Relaxed structures: Cu2ZnGeTe4

In Cu2ZnGeTe4, one Zn atom in 5 was replaced by Li, Al or Au. All runs used one cell of 40 atoms, in which the atoms and the lattice relaxed.

Cu2ZnGeTe4 (I-4), relaxed in rev-vdW-DF2 (CP2K):
{"group": "I-4", "cell": {"a": 6.116, "c": 12.174}, "sites": [["Cu", "2a", 0, 0, 0], ["Cu", "2c", 0, 0.5, 0.25], ["Ge", "2b", 0, 0, 0.5], ["Te", "8g", 0.2351, 0.7526, 0.1273], ["Zn", "2d", 0, 0.5, 0.75]]}

Li substituting for Zn in Cu2ZnGeTe4 (I-4), 1 in 5, relaxed in r2SCAN (our DFT code):
{"group": "I-4", "cell": {"a": 13.453, "c": 12.001}, "sites": [["Cu", "2a", 0, 0, 0], ["Cu", "2d", 0, 0.5, 0.75], ["Cu", "8g", 0.0987, 0.2004, 0.2521], ["Cu", "8g", 0.0988, 0.7007, 0.5011], ["Ge", "2b", 0, 0, 0.5], ["Ge", "8g", 0.1027, 0.699, 0.9994], ["Li", "2c", 0, 0.5, 0.25], ["Te", "8g", 0.0455, 0.851, 0.1254], ["Te", "8g", 0.0491, 0.3451, 0.3763], ["Te", "8g", 0.0511, 0.3543, 0.8738], ["Te", "8g", 0.0537, 0.8485, 0.6274], ["Te", "8g", 0.2431, 0.2532, 0.1275], ["Zn", "8g", 0.1014, 0.1999, 0.7505]]}

Li substituting for Zn in Cu2ZnGeTe4 (I-4), 1 in 5, relaxed in PBEsol (our DFT code):
{"group": "I-4", "cell": {"a": 13.345, "c": 11.902}, "sites": [["Cu", "2a", 0, 0, 0], ["Cu", "2d", 0, 0.5, 0.75], ["Cu", "8g", 0.0986, 0.2003, 0.2521], ["Cu", "8g", 0.0989, 0.7007, 0.501], ["Ge", "2b", 0, 0, 0.5], ["Ge", "8g", 0.1027, 0.6989, 0.9995], ["Li", "2c", 0, 0.5, 0.25], ["Te", "8g", 0.0448, 0.852, 0.1259], ["Te", "8g", 0.0478, 0.3448, 0.3752], ["Te", "8g", 0.0522, 0.3552, 0.8735], ["Te", "8g", 0.0544, 0.8474, 0.628], ["Te", "8g", 0.2423, 0.2542, 0.128], ["Zn", "8g", 0.1014, 0.2, 0.7506]]}

Li substituting for Zn in Cu2ZnGeTe4 (I-4), 1 in 5, relaxed in r2SCAN+rVV10 (our DFT code):
{"group": "I-4", "cell": {"a": 13.377, "c": 11.934}, "sites": [["Cu", "2a", 0, 0, 0], ["Cu", "2d", 0, 0.5, 0.75], ["Cu", "8g", 0.0986, 0.2004, 0.2521], ["Cu", "8g", 0.0989, 0.7006, 0.5011], ["Ge", "2b", 0, 0, 0.5], ["Ge", "8g", 0.1027, 0.699, 0.9994], ["Li", "2c", 0, 0.5, 0.25], ["Te", "8g", 0.0454, 0.8512, 0.1255], ["Te", "8g", 0.0487, 0.3454, 0.3758], ["Te", "8g", 0.0513, 0.3544, 0.8737], ["Te", "8g", 0.0538, 0.8483, 0.6275], ["Te", "8g", 0.243, 0.2534, 0.1276], ["Zn", "8g", 0.1014, 0.1999, 0.7505]]}

Li substituting for Zn in Cu2ZnGeTe4 (I-4), 1 in 5, relaxed in rev-vdW-DF2 (CP2K):
{"group": "I-4", "cell": {"a": 13.68, "c": 12.143}, "sites": [["Cu", "2a", 0, 0, 0], ["Cu", "2d", 0, 0.5, 0.75], ["Cu", "8g", 0.097, 0.7006, 0.5004], ["Cu", "8g", 0.0993, 0.2001, 0.2531], ["Ge", "2b", 0, 0, 0.5], ["Ge", "8g", 0.1017, 0.6991, 0.9997], ["Li", "2c", 0, 0.5, 0.25], ["Te", "8g", 0.0443, 0.8533, 0.1268], ["Te", "8g", 0.0474, 0.3453, 0.3735], ["Te", "8g", 0.0534, 0.8454, 0.6287], ["Te", "8g", 0.0539, 0.3557, 0.8731], ["Te", "8g", 0.2419, 0.2554, 0.1273], ["Zn", "8g", 0.1032, 0.2003, 0.7511]]}

Al substituting for Zn in Cu2ZnGeTe4 (I-4), 1 in 5, relaxed in r2SCAN (our DFT code):
{"group": "I-4", "cell": {"a": 13.504, "c": 12.023}, "sites": [["Al", "2c", 0, 0.5, 0.25], ["Cu", "2a", 0, 0, 0], ["Cu", "2d", 0, 0.5, 0.75], ["Cu", "8g", 0.1004, 0.1994, 0.2486], ["Cu", "8g", 0.1022, 0.6998, 0.5004], ["Ge", "2b", 0, 0, 0.5], ["Ge", "8g", 0.0978, 0.7023, 0.9992], ["Te", "8g", 0.0451, 0.8542, 0.1274], ["Te", "8g", 0.0466, 0.3446, 0.3736], ["Te", "8g", 0.0533, 0.3548, 0.8725], ["Te", "8g", 0.0555, 0.8471, 0.6256], ["Te", "8g", 0.2462, 0.2522, 0.1266], ["Zn", "8g", 0.099, 0.1999, 0.7494]]}

Al substituting for Zn in Cu2ZnGeTe4 (I-4), 1 in 5, relaxed in PBEsol (our DFT code):
{"group": "I-4", "cell": {"a": 13.396, "c": 11.935}, "sites": [["Al", "2c", 0, 0.5, 0.25], ["Cu", "2a", 0, 0, 0], ["Cu", "2d", 0, 0.5, 0.75], ["Cu", "8g", 0.1005, 0.1997, 0.2486], ["Cu", "8g", 0.1021, 0.6997, 0.5005], ["Ge", "2b", 0, 0, 0.5], ["Ge", "8g", 0.0979, 0.7024, 0.999], ["Te", "8g", 0.0443, 0.8551, 0.128], ["Te", "8g", 0.046, 0.3432, 0.3739], ["Te", "8g", 0.0543, 0.3555, 0.8718], ["Te", "8g", 0.0564, 0.8462, 0.6264], ["Te", "8g", 0.2455, 0.2534, 0.1272], ["Zn", "8g", 0.099, 0.1998, 0.7494]]}

Al substituting for Zn in Cu2ZnGeTe4 (I-4), 1 in 5, relaxed in r2SCAN+rVV10 (our DFT code):
{"group": "I-4", "cell": {"a": 13.432, "c": 11.957}, "sites": [["Al", "2c", 0, 0.5, 0.25], ["Cu", "2a", 0, 0, 0], ["Cu", "2d", 0, 0.5, 0.75], ["Cu", "8g", 0.1004, 0.1995, 0.2487], ["Cu", "8g", 0.1021, 0.6998, 0.5004], ["Ge", "2b", 0, 0, 0.5], ["Ge", "8g", 0.0978, 0.7024, 0.9991], ["Te", "8g", 0.045, 0.8544, 0.1276], ["Te", "8g", 0.0465, 0.3443, 0.3738], ["Te", "8g", 0.0535, 0.3549, 0.8724], ["Te", "8g", 0.0556, 0.8469, 0.6258], ["Te", "8g", 0.2462, 0.2525, 0.1267], ["Zn", "8g", 0.099, 0.1999, 0.7494]]}

Al substituting for Zn in Cu2ZnGeTe4 (I-4), 1 in 5, relaxed in rev-vdW-DF2 (CP2K):
{"group": "I-4", "cell": {"a": 13.702, "c": 12.183}, "sites": [["Al", "2c", 0, 0.5, 0.25], ["Cu", "2a", 0, 0, 0], ["Cu", "2d", 0, 0.5, 0.75], ["Cu", "8g", 0.0998, 0.201, 0.2473], ["Cu", "8g", 0.104, 0.6999, 0.4999], ["Ge", "2b", 0, 0, 0.5], ["Ge", "8g", 0.0978, 0.7019, 0.9999], ["Te", "8g", 0.0444, 0.3446, 0.3727], ["Te", "8g", 0.0452, 0.8556, 0.1284], ["Te", "8g", 0.0543, 0.3552, 0.8719], ["Te", "8g", 0.0581, 0.8465, 0.626], ["Te", "8g", 0.2472, 0.2527, 0.128], ["Zn", "8g", 0.0964, 0.1999, 0.7486]]}

Au substituting for Zn in Cu2ZnGeTe4 (I-4), 1 in 5, relaxed in r2SCAN (our DFT code) (doubtful):
{"group": "I-4", "cell": {"a": 13.469, "c": 12.001}, "sites": [["Au", "2c", 0, 0.5, 0.25], ["Cu", "2a", 0, 0, 0], ["Cu", "2d", 0, 0.5, 0.75], ["Cu", "8g", 0.0991, 0.1992, 0.2515], ["Cu", "8g", 0.1, 0.7009, 0.5013], ["Ge", "2b", 0, 0, 0.5], ["Ge", "8g", 0.1025, 0.6989, 0.9997], ["Te", "8g", 0.0458, 0.8509, 0.1254], ["Te", "8g", 0.0481, 0.3424, 0.3765], ["Te", "8g", 0.0508, 0.3546, 0.8742], ["Te", "8g", 0.0531, 0.8483, 0.6272], ["Te", "8g", 0.2432, 0.2528, 0.1278], ["Zn", "8g", 0.1016, 0.2004, 0.7511]]}

Au substituting for Zn in Cu2ZnGeTe4 (I-4), 1 in 5, relaxed in PBEsol (our DFT code):
{"group": "I-4", "cell": {"a": 13.393, "c": 11.894}, "sites": [["Au", "2c", 0, 0.5, 0.25], ["Cu", "2a", 0, 0, 0], ["Cu", "2d", 0, 0.5, 0.75], ["Cu", "8g", 0.0993, 0.1991, 0.2509], ["Cu", "8g", 0.1007, 0.7012, 0.5009], ["Ge", "2b", 0, 0, 0.5], ["Ge", "8g", 0.1017, 0.6989, 0], ["Te", "8g", 0.0448, 0.8532, 0.1265], ["Te", "8g", 0.0457, 0.3412, 0.3749], ["Te", "8g", 0.0531, 0.3562, 0.8738], ["Te", "8g", 0.0544, 0.8458, 0.6279], ["Te", "8g", 0.2428, 0.2545, 0.1286], ["Zn", "8g", 0.1011, 0.2006, 0.7514]]}

Au substituting for Zn in Cu2ZnGeTe4 (I-4), 1 in 5, relaxed in r2SCAN+rVV10 (our DFT code):
{"group": "I-4", "cell": {"a": 13.394, "c": 11.938}, "sites": [["Au", "2c", 0, 0.5, 0.25], ["Cu", "2a", 0, 0, 0], ["Cu", "2d", 0, 0.5, 0.75], ["Cu", "8g", 0.099, 0.1991, 0.2514], ["Cu", "8g", 0.1002, 0.701, 0.5015], ["Ge", "2b", 0, 0, 0.5], ["Ge", "8g", 0.1026, 0.6989, 0.9996], ["Te", "8g", 0.0457, 0.8512, 0.1255], ["Te", "8g", 0.0477, 0.3421, 0.3765], ["Te", "8g", 0.051, 0.3548, 0.8741], ["Te", "8g", 0.0531, 0.8481, 0.6275], ["Te", "8g", 0.243, 0.2531, 0.1279], ["Zn", "8g", 0.1017, 0.2004, 0.7511]]}

Au substituting for Zn in Cu2ZnGeTe4 (I-4), 1 in 5, relaxed in rev-vdW-DF2 (CP2K):
{"group": "I-4", "cell": {"a": 13.695, "c": 12.169}, "sites": [["Au", "2c", 0, 0.5, 0.25], ["Cu", "2a", 0, 0, 0], ["Cu", "2d", 0, 0.5, 0.75], ["Cu", "8g", 0.0987, 0.1996, 0.2525], ["Cu", "8g", 0.1004, 0.7026, 0.5019], ["Ge", "2b", 0, 0, 0.5], ["Ge", "8g", 0.1015, 0.699, 0.999], ["Te", "8g", 0.0445, 0.853, 0.1264], ["Te", "8g", 0.0456, 0.342, 0.3758], ["Te", "8g", 0.0532, 0.846, 0.629], ["Te", "8g", 0.0539, 0.3558, 0.8732], ["Te", "8g", 0.2421, 0.2549, 0.1289], ["Zn", "8g", 0.1031, 0.2002, 0.752]]}
